BaYAu2 (P4/mmm)

This crystal was derived from BaCaAu2 (P4/mmm) by replacing Ca by Y.

Method
We optimised the atoms and lattice with plane-wave r2SCAN in our DFT code, keeping the symmetry. For comparison we relaxed it with the hybrid HSE06 (our DFT code).

Computing times, on virtual CPUs of a shared AMD EPYC server
Method | k-points | One run
r2SCAN (our DFT code) | 9×9×5 | 34 s on 1 CPU
MS-B86bl (VASP) | 9×9×5 | not given
LAK (VASP) | 9×9×5 | not given
HSE06 (our DFT code) | 7×7×4 | 47 s on 2 CPUs
HSE12s+SOC (our DFT code) | 7×7×4 | 1.7 min on 8 CPUs
One run is the wall time to compute the 4-atom cell from scratch, at fixed geometry with those k-points, plus any analysis of its bands, orbitals and charges, which differs between methods.

The plasma energy is the unscreened one, from the bands' slopes on the Fermi surface, which was sampled on a fine grid of its own, and not on the k-mesh. It is not the plasmon's energy, which is shifted by transitions between bands. Among metals that have been measured, Drude fits to optical data mostly come within 10% of such values for simple and noble metals. They are up to about 40% lower for transition metals and their compounds, and lower still for strongly correlated ones. The mean over directions is a root mean square. Spin-orbit coupling can matter with Au: in tests on metals with 5d elements, it lowered the plasma energy by 5% typically and 17% at most. The resistivity is only the part that phonons cause in a perfect, ordered crystal, by the Boltzmann equation with harmonic phonons and no thermal expansion. In tests, half of 74 compounds measured 1.1 to 2 times r2SCAN's value, or 1.2 to 2.1 times PBEsol's, in part from their defects. A quarter measured more, carbides often several times as much, and a few about a third less than was computed. Spin-orbit coupling is left out, and can matter with Au: in tests with Ta, W, Re, Ir and Pt, leaving it out put the resistivity 4 to 36% low. The mean over directions is the inverse of the mean conductivity, and is near a polycrystal's value. HSE06 tends to make a metal's bands too wide and its moments too large, so a GGA is often nearer to measurement.

Structure
data_BaYAu2
_symmetry_space_group_name_H-M 'P4/mmm'
_symmetry_Int_Tables_number 123
_cell_length_a 3.753
_cell_length_b 3.753
_cell_length_c 7.677
_cell_angle_alpha 90
_cell_angle_beta 90
_cell_angle_gamma 90
loop_
_atom_site_label
_atom_site_fract_x
_atom_site_fract_y
_atom_site_fract_z
Y1 0 0 0.5
Ba1 0 0 0
Au1 0.5 0.5 0.3034

Stability
At 0 K, r2SCAN finds no imaginary vibration in a supercell of 128 atoms.

Properties
Method | Formation energy (eV/atom) | Volume per atom (Å³) | Resistivity from phonons at 300 K (mean over directions), in μΩ cm | Drude plasma energy (mean over directions), in eV
r2SCAN | −0.822 | 27.03 | 31.1 | 4.48
HSE06 | −0.752 | 27.15 | n/a | n/a

It has no band gap in r2SCAN. It has none in HSE06 or HSE12s+SOC either.